Relaxed structures: MgZn2S2Se

In MgZn2S2Se, one S atom in 16 (site 4 of 4) was replaced by Cl or Te. All runs used one cell of 48 atoms, in which the atoms and the lattice relaxed.

MgZn2S2Se (P3m1), relaxed in r2SCAN (our DFT code):
{"group": "P3m1", "cell": {"a": 3.932, "c": 19.411}, "sites": [["Mg", "1b", "1/3", "2/3", 0.1667], ["Mg", "1c", "2/3", "1/3", 0.6662], ["S", "1a", 0, 0, 0.3675], ["S", "1a", 0, 0, 0.8817], ["S", "1b", "1/3", "2/3", 0.0403], ["S", "1c", "2/3", "1/3", 0.21], ["Se", "1b", "1/3", "2/3", 0.7189], ["Se", "1c", "2/3", "1/3", 0.5335], ["Zn", "1a", 0, 0, 0.0022], ["Zn", "1a", 0, 0, 0.4876], ["Zn", "1b", "1/3", "2/3", 0.8451], ["Zn", "1c", "2/3", "1/3", 0.3304]]}

MgZn2S2Se (P3m1), relaxed in PBEsol (VASP):
{"group": "P3m1", "cell": {"a": 3.91, "c": 19.354}, "sites": [["Mg", "1a", 0, 0, 0.6658], ["Mg", "1c", "2/3", "1/3", 0.1664], ["S", "1a", 0, 0, 0.2104], ["S", "1b", "1/3", "2/3", 0.3672], ["S", "1b", "1/3", "2/3", 0.882], ["S", "1c", "2/3", "1/3", 0.0399], ["Se", "1a", 0, 0, 0.533], ["Se", "1c", "2/3", "1/3", 0.7199], ["Zn", "1a", 0, 0, 0.3304], ["Zn", "1b", "1/3", "2/3", 0.0022], ["Zn", "1b", "1/3", "2/3", 0.4869], ["Zn", "1c", "2/3", "1/3", 0.8458]]}

MgZn2S2Se (P3m1), relaxed in PBEsol+D3(BJ) (our DFT code):
{"group": "P3m1", "cell": {"a": 3.868, "c": 19.177}, "sites": [["Mg", "1a", 0, 0, 0.6655], ["Mg", "1c", "2/3", "1/3", 0.1662], ["S", "1a", 0, 0, 0.2105], ["S", "1b", "1/3", "2/3", 0.3672], ["S", "1b", "1/3", "2/3", 0.882], ["S", "1c", "2/3", "1/3", 0.0397], ["Se", "1a", 0, 0, 0.5331], ["Se", "1c", "2/3", "1/3", 0.7201], ["Zn", "1a", 0, 0, 0.3306], ["Zn", "1b", "1/3", "2/3", 0.0022], ["Zn", "1b", "1/3", "2/3", 0.4869], ["Zn", "1c", "2/3", "1/3", 0.8459]]}

MgZn2S2Se (P3m1), relaxed in r2SCAN+rVV10 (our DFT code):
{"group": "P3m1", "cell": {"a": 3.916, "c": 19.351}, "sites": [["Mg", "1a", 0, 0, 0.334], ["Mg", "1c", "2/3", "1/3", 0.8334], ["S", "1a", 0, 0, 0.7899], ["S", "1b", "1/3", "2/3", 0.1183], ["S", "1b", "1/3", "2/3", 0.6325], ["S", "1c", "2/3", "1/3", 0.9598], ["Se", "1a", 0, 0, 0.4665], ["Se", "1c", "2/3", "1/3", 0.2809], ["Zn", "1a", 0, 0, 0.6695], ["Zn", "1b", "1/3", "2/3", 0.5125], ["Zn", "1b", "1/3", "2/3", 0.9979], ["Zn", "1c", "2/3", "1/3", 0.1548]]}

Cl substituting for S (site 4 of 4) in MgZn2S2Se (P3m1), 1 in 16, spin-polarized, relaxed in r2SCAN (our DFT code):
{"group": "P3m1", "cell": {"a": 7.921, "c": 19.381}, "sites": [["Cl", "1a", 0, 0, 0.1175], ["Mg", "1b", "1/3", "2/3", 0.3357], ["Mg", "1c", "2/3", "1/3", 0.8323], ["Mg", "3d", 0.1669, 0.3337, 0.832], ["Mg", "3d", 0.3347, 0.1673, 0.3349], ["S", "1a", 0, 0, 0.6332], ["S", "1b", "1/3", "2/3", 0.7902], ["S", "1c", "2/3", "1/3", 0.9596], ["S", "3d", 0.1671, 0.3342, 0.9598], ["S", "3d", 0.3333, 0.1667, 0.7905], ["S", "3d", 0.5001, 0.0002, 0.6332], ["S", "3d", 0.5011, 0.0023, 0.1174], ["Se", "1b", "1/3", "2/3", 0.4678], ["Se", "1c", "2/3", "1/3", 0.282], ["Se", "3d", 0.1665, 0.3331, 0.282], ["Se", "3d", 0.3333, 0.1666, 0.4672], ["Zn", "1a", 0, 0, 0.5131], ["Zn", "1a", 0, 0, 0.9865], ["Zn", "1b", "1/3", "2/3", 0.6688], ["Zn", "1c", "2/3", "1/3", 0.1558], ["Zn", "3d", 0.1827, 0.3653, 0.1577], ["Zn", "3d", 0.3332, 0.1666, 0.6691], ["Zn", "3d", 0.5002, 0.0005, 0.5132], ["Zn", "3d", 0.5005, 0.001, 0.9955]]}

Cl substituting for S (site 4 of 4) in MgZn2S2Se (P3m1), 1 in 16, spin-polarized, relaxed in PBEsol (VASP):
{"group": "P3m1", "cell": {"a": 7.877, "c": 19.337}, "sites": [["Cl", "1a", 0, 0, 0.1172], ["Mg", "1b", "1/3", "2/3", 0.336], ["Mg", "1c", "2/3", "1/3", 0.8322], ["Mg", "3d", 0.1669, 0.3338, 0.8322], ["Mg", "3d", 0.3346, 0.1673, 0.3355], ["S", "1a", 0, 0, 0.6335], ["S", "1b", "1/3", "2/3", 0.7897], ["S", "1c", "2/3", "1/3", 0.9597], ["S", "3d", 0.1673, 0.3347, 0.9601], ["S", "3d", 0.3332, 0.1666, 0.79], ["S", "3d", 0.5001, 0.0001, 0.6336], ["S", "3d", 0.5014, 0.0029, 0.117], ["Se", "1b", "1/3", "2/3", 0.4684], ["Se", "1c", "2/3", "1/3", 0.2811], ["Se", "3d", 0.1664, 0.3328, 0.2812], ["Se", "3d", 0.3333, 0.1666, 0.4679], ["Zn", "1a", 0, 0, 0.5137], ["Zn", "1a", 0, 0, 0.9865], ["Zn", "1b", "1/3", "2/3", 0.6687], ["Zn", "1c", "2/3", "1/3", 0.1557], ["Zn", "3d", 0.1807, 0.3614, 0.1568], ["Zn", "3d", 0.3332, 0.1666, 0.669], ["Zn", "3d", 0.5001, 0.0003, 0.5138], ["Zn", "3d", 0.5008, 0.0015, 0.9955]]}

Cl substituting for S (site 4 of 4) in MgZn2S2Se (P3m1), 1 in 16, spin-polarized, relaxed in PBEsol+D3(BJ) (our DFT code):
{"group": "P3m1", "cell": {"a": 7.792, "c": 19.129}, "sites": [["Cl", "1a", 0, 0, 0.1179], ["Mg", "1b", "1/3", "2/3", 0.3357], ["Mg", "1c", "2/3", "1/3", 0.8324], ["Mg", "3d", 0.1668, 0.3336, 0.8327], ["Mg", "3d", 0.3346, 0.1673, 0.3357], ["S", "1a", 0, 0, 0.6337], ["S", "1b", "1/3", "2/3", 0.7899], ["S", "1c", "2/3", "1/3", 0.9597], ["S", "3d", 0.1672, 0.3345, 0.9606], ["S", "3d", 0.3331, 0.1666, 0.79], ["S", "3d", 0.5, 0.0001, 0.6338], ["S", "3d", 0.5018, 0.0035, 0.1168], ["Se", "1b", "1/3", "2/3", 0.468], ["Se", "1c", "2/3", "1/3", 0.2809], ["Se", "3d", 0.1661, 0.3323, 0.2807], ["Se", "3d", 0.3333, 0.1667, 0.4679], ["Zn", "1a", 0, 0, 0.5138], ["Zn", "1a", 0, 0, 0.987], ["Zn", "1b", "1/3", "2/3", 0.6687], ["Zn", "1c", "2/3", "1/3", 0.1551], ["Zn", "3d", 0.1813, 0.3625, 0.1564], ["Zn", "3d", 0.3332, 0.1666, 0.6688], ["Zn", "3d", 0.5001, 0.0001, 0.5138], ["Zn", "3d", 0.5007, 0.0015, 0.9953]]}

Cl substituting for S (site 4 of 4) in MgZn2S2Se (P3m1), 1 in 16, spin-polarized, relaxed in r2SCAN+rVV10 (our DFT code):
{"group": "P3m1", "cell": {"a": 7.888, "c": 19.313}, "sites": [["Cl", "1a", 0, 0, 0.1177], ["Mg", "1b", "1/3", "2/3", 0.3356], ["Mg", "1c", "2/3", "1/3", 0.8323], ["Mg", "3d", 0.1669, 0.3337, 0.8322], ["Mg", "3d", 0.3345, 0.1673, 0.335], ["S", "1a", 0, 0, 0.6333], ["S", "1b", "1/3", "2/3", 0.7902], ["S", "1c", "2/3", "1/3", 0.9596], ["S", "3d", 0.1672, 0.3343, 0.96], ["S", "3d", 0.3332, 0.1666, 0.7905], ["S", "3d", 0.5001, 0.0002, 0.6334], ["S", "3d", 0.5014, 0.0028, 0.1173], ["Se", "1b", "1/3", "2/3", 0.4678], ["Se", "1c", "2/3", "1/3", 0.2818], ["Se", "3d", 0.1664, 0.3329, 0.2817], ["Se", "3d", 0.3333, 0.1666, 0.4672], ["Zn", "1a", 0, 0, 0.5132], ["Zn", "1a", 0, 0, 0.9866], ["Zn", "1b", "1/3", "2/3", 0.6687], ["Zn", "1c", "2/3", "1/3", 0.1557], ["Zn", "3d", 0.1821, 0.3642, 0.1573], ["Zn", "3d", 0.3332, 0.1666, 0.669], ["Zn", "3d", 0.5002, 0.0004, 0.5133], ["Zn", "3d", 0.5006, 0.0012, 0.9955]]}

Te substituting for S (site 4 of 4) in MgZn2S2Se (P3m1), 1 in 16, relaxed in r2SCAN (our DFT code):
{"group": "P3m1", "cell": {"a": 7.911, "c": 19.5}, "sites": [["Mg", "1b", "1/3", "2/3", 0.3405], ["Mg", "1c", "2/3", "1/3", 0.8336], ["Mg", "3d", 0.1678, 0.3356, 0.8302], ["Mg", "3d", 0.3349, 0.1674, 0.3342], ["S", "1a", 0, 0, 0.6325], ["S", "1b", "1/3", "2/3", 0.7868], ["S", "1c", "2/3", "1/3", 0.9604], ["S", "3d", 0.0006, 0.5003, 0.118], ["S", "3d", 0.1691, 0.3381, 0.9558], ["S", "3d", 0.3343, 0.1672, 0.7895], ["S", "3d", 0.5007, 0.0013, 0.6325], ["Se", "1b", "1/3", "2/3", 0.471], ["Se", "1c", "2/3", "1/3", 0.2807], ["Se", "3d", 0.1693, 0.3387, 0.2853], ["Se", "3d", 0.3334, 0.1667, 0.4669], ["Te", "1a", 0, 0, 0.1185], ["Zn", "1a", 0, 0, 0.5126], ["Zn", "1a", 0, 0, 0.9864], ["Zn", "1b", "1/3", "2/3", 0.6673], ["Zn", "1c", "2/3", "1/3", 0.1548], ["Zn", "3d", 0.0018, 0.5009, 0.9969], ["Zn", "3d", 0.1786, 0.3572, 0.1598], ["Zn", "3d", 0.3337, 0.1668, 0.6694], ["Zn", "3d", 0.5013, 0.0027, 0.513]]}

Te substituting for S (site 4 of 4) in MgZn2S2Se (P3m1), 1 in 16, relaxed in PBEsol (VASP):
{"group": "P3m1", "cell": {"a": 7.868, "c": 19.437}, "sites": [["Mg", "1b", "1/3", "2/3", 0.3412], ["Mg", "1c", "2/3", "1/3", 0.834], ["Mg", "3d", 0.1678, 0.3356, 0.8305], ["Mg", "3d", 0.3349, 0.1674, 0.3344], ["S", "1a", 0, 0, 0.6328], ["S", "1b", "1/3", "2/3", 0.7863], ["S", "1c", "2/3", "1/3", 0.9609], ["S", "3d", 0.0002, 0.5001, 0.1176], ["S", "3d", 0.1691, 0.3382, 0.9563], ["S", "3d", 0.3344, 0.1672, 0.7891], ["S", "3d", 0.5007, 0.0014, 0.6328], ["Se", "1b", "1/3", "2/3", 0.4719], ["Se", "1c", "2/3", "1/3", 0.2797], ["Se", "3d", 0.1696, 0.3392, 0.2844], ["Se", "3d", 0.3332, 0.1666, 0.4672], ["Te", "1a", 0, 0, 0.1183], ["Zn", "1a", 0, 0, 0.5131], ["Zn", "1a", 0, 0, 0.9864], ["Zn", "1b", "1/3", "2/3", 0.6671], ["Zn", "1c", "2/3", "1/3", 0.1542], ["Zn", "3d", 0.0019, 0.5009, 0.9969], ["Zn", "3d", 0.1788, 0.3577, 0.1592], ["Zn", "3d", 0.3336, 0.1668, 0.6694], ["Zn", "3d", 0.5016, 0.0032, 0.5136]]}

Te substituting for S (site 4 of 4) in MgZn2S2Se (P3m1), 1 in 16, relaxed in PBEsol+D3(BJ) (our DFT code):
{"group": "P3m1", "cell": {"a": 7.783, "c": 19.253}, "sites": [["Mg", "1b", "1/3", "2/3", 0.3417], ["Mg", "1c", "2/3", "1/3", 0.8345], ["Mg", "3d", 0.1679, 0.3359, 0.8307], ["Mg", "3d", 0.3353, 0.1676, 0.3346], ["S", "1a", 0, 0, 0.6329], ["S", "1b", "1/3", "2/3", 0.7859], ["S", "1c", "2/3", "1/3", 0.9612], ["S", "3d", 0.1692, 0.3384, 0.9564], ["S", "3d", 0.3346, 0.1673, 0.7891], ["S", "3d", 0.5, 0, 0.1175], ["S", "3d", 0.5008, 0.0017, 0.6329], ["Se", "1b", "1/3", "2/3", 0.4722], ["Se", "1c", "2/3", "1/3", 0.2791], ["Se", "3d", 0.1696, 0.3393, 0.2843], ["Se", "3d", 0.3331, 0.1665, 0.4671], ["Te", "1a", 0, 0, 0.1182], ["Zn", "1a", 0, 0, 0.5133], ["Zn", "1a", 0, 0, 0.986], ["Zn", "1b", "1/3", "2/3", 0.6666], ["Zn", "1c", "2/3", "1/3", 0.1537], ["Zn", "3d", 0.0019, 0.5009, 0.9968], ["Zn", "3d", 0.1791, 0.3582, 0.1592], ["Zn", "3d", 0.3336, 0.1668, 0.6694], ["Zn", "3d", 0.5017, 0.0035, 0.5136]]}

Te substituting for S (site 4 of 4) in MgZn2S2Se (P3m1), 1 in 16, relaxed in r2SCAN+rVV10 (our DFT code):
{"group": "P3m1", "cell": {"a": 7.878, "c": 19.438}, "sites": [["Mg", "1b", "1/3", "2/3", 0.3408], ["Mg", "1c", "2/3", "1/3", 0.8339], ["Mg", "3d", 0.1679, 0.3357, 0.8303], ["Mg", "3d", 0.335, 0.1675, 0.3343], ["S", "1a", 0, 0, 0.6326], ["S", "1b", "1/3", "2/3", 0.7866], ["S", "1c", "2/3", "1/3", 0.9606], ["S", "3d", 0.0005, 0.5002, 0.1179], ["S", "3d", 0.1691, 0.3382, 0.9559], ["S", "3d", 0.3344, 0.1672, 0.7894], ["S", "3d", 0.5007, 0.0014, 0.6326], ["Se", "1b", "1/3", "2/3", 0.4712], ["Se", "1c", "2/3", "1/3", 0.2803], ["Se", "3d", 0.1694, 0.3388, 0.2852], ["Se", "3d", 0.3333, 0.1667, 0.4668], ["Te", "1a", 0, 0, 0.1184], ["Zn", "1a", 0, 0, 0.5127], ["Zn", "1a", 0, 0, 0.9863], ["Zn", "1b", "1/3", "2/3", 0.667], ["Zn", "1c", "2/3", "1/3", 0.1545], ["Zn", "3d", 0.0019, 0.5009, 0.997], ["Zn", "3d", 0.1787, 0.3574, 0.1597], ["Zn", "3d", 0.3337, 0.1668, 0.6694], ["Zn", "3d", 0.5015, 0.0029, 0.5131]]}
